Relaxed structures: NbAlN2

One point defect at a time was put into strained NbAlN2: Nb vacancy; Nb-on-Al antisite. The perfect cell has 36 atoms. Its lattice was held, and the atoms relaxed.

NbAlN2 (P-3m1), under +2.4% of biaxial strain in the (0001) plane (on the ordered crystal's own axes), relaxed in PBE:
{"group": "P-3m1", "cell": {"a": 2.977, "c": 5.315}, "sites": [["Al", "1a", 0, 0, 0], ["N", "2d", "1/3", "2/3", 0.2192], ["Nb", "1b", 0, 0, 0.5]]}

A neutral Nb vacancy in NbAlN2 (P-3m1), under +2.4% of biaxial strain in the (0001) plane (on the ordered crystal's own axes), 36-atom cell, relaxed in PBE:
{"group": "R-3m", "cell": {"a": 8.93, "c": 15.945}, "sites": [["Al", "3b", 0, 0, 0.5], ["Al", "6c", 0, 0, 0.128], ["Al", "18g", 0, 0.3403, 0.5], ["N", "18h", 0.0991, 0.5496, 0.5769], ["N", "18h", 0.1033, 0.5516, 0.9053], ["N", "18h", 0.1111, 0.2222, 0.577], ["Nb", "6c", 0, 0, 0.3258], ["Nb", "18f", 0, 0.3413, 0]]}

A neutral Nb-on-Al antisite in NbAlN2 (P-3m1), under +2.4% of biaxial strain in the (0001) plane (on the ordered crystal's own axes), 36-atom cell, relaxed in PBE:
{"group": "R-3m", "cell": {"a": 8.93, "c": 15.945}, "sites": [["Al", "6c", 0, 0, 0.3339], ["Al", "18f", 0, 0.338, 0], ["N", "18h", 0.105, 0.5525, 0.741], ["N", "18h", 0.1094, 0.5547, 0.4068], ["N", "18h", 0.1111, 0.5555, 0.0717], ["Nb", "3a", 0, 0, 0], ["Nb", "3b", 0, 0, 0.5], ["Nb", "6c", 0, 0, 0.1695], ["Nb", "18g", 0, 0.3275, 0.5]]}
